Relaxed structures: Ba4Sr3Ca2

Films of Ba4Sr3Ca2 with (010) faces were cut to different thicknesses. Each has the bulk's composition, and bare surfaces. Indices refer to the conventional cell of the ordered crystal (C2/m). The in-plane lattice was held at the bulk's, and all atoms relaxed.

The (010) surface of Ba4Sr3Ca2 (C2/m), 6.7 Å film, relaxed in r2SCAN:
18
Lattice="18.5598 -0.041 0 -0.3826 7.9544 0 0 0 16.327" pbc="T T F"
Ba 15.271 1.24 6.29
Sr 0.892 2.208 6.309
Sr 17.285 5.705 6.309
Ba 2.906 6.674 6.29
Ba 5.063 3.084 6.525
Ba 13.114 4.829 6.525
Sr 9.089 3.957 6.851
Ca 11.216 0.417 7.001
Ca 6.961 7.496 7.001
Ca 16.432 3.498 9.326
Ca 1.745 4.415 9.326
Sr 0 0 9.476
Ba 4.025 0.872 9.802
Ba 14.152 7.041 9.802
Sr 8.197 1.748 10.018
Ba 12.378 2.676 10.037
Ba 5.8 5.237 10.037
Sr 9.981 6.165 10.018

The (010) surface of Ba4Sr3Ca2 (C2/m), 6.7 Å film, relaxed in PBEsol:
18
Lattice="17.9901 -0.0001 0 -0.3538 7.7219 0 0 0 16.327" pbc="T T F"
Ba 14.798 1.235 6.355
Sr 0.87 2.139 6.357
Sr 16.766 5.583 6.357
Ba 2.838 6.487 6.355
Ba 4.914 2.984 6.545
Ba 12.722 4.738 6.545
Sr 8.818 3.861 6.841
Ca 10.884 0.43 7.004
Ca 6.752 7.292 7.004
Ca 15.924 3.431 9.323
Ca 1.712 4.291 9.323
Sr 0 0 9.486
Ba 3.904 0.877 9.782
Ba 13.732 6.844 9.782
Sr 7.948 1.722 9.97
Ba 12.01 2.626 9.972
Ba 5.626 5.096 9.972
Sr 9.688 6 9.97

The (010) surface of Ba4Sr3Ca2 (C2/m), 10.0 Å film, relaxed in r2SCAN:
27
Lattice="18.5598 -0.041 0 -0.3826 7.9544 0 0 0 19.654" pbc="T T F"
Ba 5.091 2.975 6.349
Ba 13.087 4.939 6.349
Ba 15.31 1.334 6.376
Ba 2.868 6.579 6.376
Sr 9.089 3.957 6.502
Sr 0.933 2.236 6.643
Sr 17.245 5.677 6.643
Ca 11.186 0.443 6.696
Ca 6.991 7.47 6.696
Sr 0 0 9.827
Ba 4.095 0.868 9.827
Sr 8.222 1.749 9.827
Ba 12.293 2.665 9.827
Ca 16.4 3.441 9.827
Ca 1.777 4.472 9.827
Ba 5.884 5.248 9.827
Sr 9.955 6.164 9.827
Ba 14.082 7.045 9.827
Ca 11.186 0.443 12.958
Sr 0.933 2.236 13.011
Sr 17.245 5.677 13.011
Ca 6.991 7.47 12.958
Sr 9.089 3.957 13.152
Ba 15.31 1.334 13.278
Ba 5.091 2.975 13.305
Ba 13.087 4.939 13.305
Ba 2.868 6.579 13.278

The (010) surface of Ba4Sr3Ca2 (C2/m), 10.0 Å film, relaxed in PBEsol:
27
Lattice="17.9901 -0.0001 0 -0.3538 7.7219 0 0 0 19.654" pbc="T T F"
Ba 4.946 2.879 6.419
Ba 12.69 4.843 6.419
Ba 14.847 1.336 6.494
Ba 2.789 6.385 6.494
Sr 8.818 3.861 6.573
Sr 0.924 2.171 6.698
Sr 16.712 5.551 6.698
Ca 10.863 0.471 6.773
Ca 6.774 7.251 6.773
Sr 0 0 9.827
Ba 3.974 0.885 9.827
Sr 7.979 1.721 9.827
Ba 11.958 2.642 9.827
Ca 15.903 3.383 9.827
Ca 1.733 4.339 9.827
Ba 5.678 5.08 9.827
Sr 9.658 6.001 9.827
Ba 13.662 6.837 9.827
Ca 10.863 0.471 12.881
Ca 6.774 7.251 12.881
Sr 0.924 2.171 12.956
Sr 16.712 5.551 12.956
Sr 8.818 3.861 13.081
Ba 14.847 1.336 13.16
Ba 4.946 2.879 13.235
Ba 12.69 4.843 13.235
Ba 2.789 6.385 13.16

The (010) surface of Ba4Sr3Ca2 (C2/m), 13.3 Å film, relaxed in r2SCAN:
36
Lattice="18.5598 -0.041 0 -0.3826 7.9544 0 0 0 22.981" pbc="T T F"
Ba 15.302 1.323 6.311
Ba 5.083 3.003 6.306
Ba 13.094 4.91 6.306
Ba 2.875 6.59 6.311
Sr 0.921 2.225 6.51
Sr 17.256 5.688 6.51
Sr 9.089 3.957 6.578
Ca 11.187 0.403 6.672
Ca 6.991 7.51 6.672
Sr 0 0 9.747
Ba 4.067 0.904 9.739
Ca 16.409 3.475 9.715
Ca 1.768 4.438 9.715
Ba 14.11 7.01 9.739
Ba 12.27 2.622 9.793
Ba 5.907 5.292 9.793
Sr 8.171 1.702 9.877
Sr 10.006 6.211 9.877
Sr 0.917 2.254 13.104
Sr 17.26 5.659 13.104
Ba 15.378 1.294 13.188
Ba 5.022 3.053 13.242
Sr 9.089 3.957 13.234
Ba 13.155 4.86 13.242
Ba 2.799 6.619 13.188
Ca 11.239 0.44 13.266
Ca 6.938 7.473 13.266
Ca 16.462 3.512 16.309
Ca 1.716 4.401 16.309
Sr 0 0 16.403
Sr 8.168 1.732 16.471
Sr 10.009 6.182 16.471
Ba 4.006 0.953 16.675
Ba 12.346 2.592 16.67
Ba 5.831 5.321 16.67
Ba 14.171 6.96 16.675

The (010) surface of Ba4Sr3Ca2 (C2/m), 13.3 Å film, relaxed in PBEsol:
36
Lattice="17.9901 -0.0001 0 -0.3538 7.7219 0 0 0 22.981" pbc="T T F"
Ba 4.936 2.911 6.425
Ba 12.7 4.811 6.425
Ba 14.838 1.322 6.467
Ba 2.799 6.399 6.467
Sr 0.907 2.161 6.65
Sr 16.729 5.561 6.65
Sr 8.818 3.861 6.691
Ca 10.861 0.43 6.782
Ca 6.775 7.292 6.782
Sr 0 0 9.812
Ba 3.934 0.909 9.785
Ba 11.919 2.581 9.838
Ca 15.906 3.393 9.778
Ca 1.73 4.329 9.778
Ba 5.717 5.14 9.838
Ba 13.703 6.813 9.785
Sr 7.915 1.671 9.907
Sr 9.722 6.051 9.907
Ba 14.889 1.279 13.143
Sr 0.903 2.19 13.074
Sr 16.733 5.532 13.074
Ba 2.747 6.442 13.143
Ca 10.902 0.468 13.203
Ba 4.884 2.952 13.196
Sr 8.818 3.861 13.169
Ba 12.752 4.77 13.196
Ca 6.734 7.254 13.203
Ca 15.947 3.431 16.199
Ca 1.689 4.291 16.199
Sr 0 0 16.29
Sr 7.911 1.7 16.331
Sr 9.726 6.022 16.331
Ba 11.97 2.538 16.514
Ba 5.666 5.183 16.514
Ba 3.882 0.95 16.556
Ba 13.754 6.772 16.556
